Ti3Si3C5 (Cm)

This crystal was modelled from Nb3Si3C5 (Cm; itself made from Nb6C5 by substitution) by replacing Nb by Ti.

How was it computed?
The geometry is from PBEsol (VASP, 520 eV cutoff) under symmetry constraints.

Computing times, on virtual CPUs of a shared server
Method | k-points | One run
PBEsol (VASP) | 8×8×6 | 3.4 min on 2 CPUs
r2SCAN+rVV10 (VASP) | 8×8×6 | 4.3 min on 4 CPUs
One run is the wall time to compute the 11-atom cell from scratch, at fixed geometry with those k-points, plus any analysis of its bands, orbitals and charges, which differs between methods.

The density of states is a broadened average over interpolated bands, and can be 20% or more from the value at the Fermi level itself. The formation energy's elemental references include diamond-cubic C.

Where are the atoms?
The crystal is monoclinic (Cm). Its primitive cell in extended XYZ format, in Å:
11
Lattice="2.1866 -5.062 -0.1084 2.1866 5.062 -0.1084 -1.6726 0 5.1246" pbc="T T T"
C 1.609 0 2.549
C 2.453 -1.503 0.004
C 2.453 1.503 0.004
C 1.483 -2.938 2.595
C 1.483 2.938 2.595
Si 2.701 0 1.027
Si 1.927 1.538 3.653
Si 1.927 -1.538 3.653
Ti -0.392 0 3.58
Ti 0.441 1.6 1.103
Ti 0.441 -1.6 1.103

What does the calculation predict?
Formation energy (eV/atom): PBEsol gives −0.088
Volume per atom (Å³): PBEsol gives 10.15
Density of states within 0.4 eV of E_F (states/eV per atom): PBEsol gives 0.25

It has no band gap in PBEsol, and the states at the Fermi level are mainly Ti d. The machine-learned potential PET-OMat-S has no result, as it relaxes the crystal to another structure.